Relaxed structures: Si3C2Ge

In Si3C2Ge, one Si atom in 15 (next to 4 C) was replaced by Ga or Sb. All runs used one cell of 30 atoms, in which the atoms and the lattice relaxed.

Ga substituting for Si (next to 4 C) in Si3C2Ge (I-4m2), 1 in 15, relaxed in PBEsol (VASP):
{"group": "I-4", "cell": {"a": 7.283, "c": 14.968}, "sites": [["C", "4e", 0, 0, 0.1792], ["C", "8g", 0.1032, 0.699, 0.3196], ["C", "8g", 0.106, 0.7142, 0.6758], ["Ga", "2d", 0, 0.5, 0.75], ["Ge", "2b", 0, 0, 0.5], ["Ge", "8g", 0.0948, 0.6982, 0.9982], ["Si", "4f", 0, 0.5, 0.1128], ["Si", "8g", 0.0969, 0.1995, 0.2506], ["Si", "8g", 0.0996, 0.1984, 0.6113], ["Si", "8g", 0.1066, 0.1986, 0.8884]]}

Sb substituting for Si (next to 4 C) in Si3C2Ge (I-4m2), 1 in 15, relaxed in PBEsol (VASP):
{"group": "I-4", "cell": {"a": 7.417, "c": 14.791}, "sites": [["C", "4e", 0, 0, 0.1787], ["C", "8g", 0.1041, 0.6978, 0.3197], ["C", "8g", 0.1103, 0.7244, 0.6715], ["Ge", "2b", 0, 0, 0.5], ["Ge", "8g", 0.0945, 0.6954, 0.9981], ["Sb", "2d", 0, 0.5, 0.75], ["Si", "4f", 0, 0.5, 0.1117], ["Si", "8g", 0.0916, 0.2013, 0.2494], ["Si", "8g", 0.1044, 0.1955, 0.6081], ["Si", "8g", 0.1056, 0.1949, 0.8926]]}
